Crystal record: TiCo2Ga (P4/mmm)

TiCo2Ga was modelled from TiCo2Al (P4/mmm; itself made from TiCo3 by substitution) by replacing Al by Ga.

VASP relaxed the cell in PBEsol, with PBE PAW potentials (Ti_sv, Co, Ga_d), a 450 eV cutoff, Gaussian smearing of 0.1 eV. A copy was also relaxed with the machine-learned potential MACE-MPA-0.

Computing times, on virtual CPUs of a shared server
Method | k-points | One run
PBEsol (VASP) | 10×10×13 | 52 s on 1 CPU
MACE-MPA-0 | n/a | under 1 s on 1 CPU
One run is the wall time to compute the 4-atom cell from scratch, at fixed geometry with those k-points, plus any analysis of its bands, orbitals and charges, which differs between methods.

The density of states is a broadened average over interpolated bands, and can be 20% or more from the value at the Fermi level itself. The properties listed below are for a state with no moment on Co. The Fermi velocity is from interpolated bands, which at times puts it 10 to 20% too low.

The crystal is tetragonal (P4/mmm). Its primitive cell in extended XYZ format, in Å:
4
Lattice="0 3.8951 0 0 0 3.8951 3.1418 0 0" pbc="T T T"
Ga 0 1.948 1.948
Ti 0 0 0
Co 1.571 1.948 0
Co 1.571 0 1.948

Property | PBEsol | MACE-MPA-0
Formation energy (eV/atom) | −0.481 | −0.433
Volume per atom (Å³) | 11.92 | 12.45
Bulk modulus (GPa) | n/a | 173
Density of states at E_F (states/eV per atom) | 0.73 | n/a
Mean Fermi velocity (10⁵ m/s) | 2.6 | n/a

It has no band gap in PBEsol, and the states at the Fermi level are mainly Co d.

At 0 K, MACE-MPA-0 finds no imaginary vibration in a supercell of 64 atoms.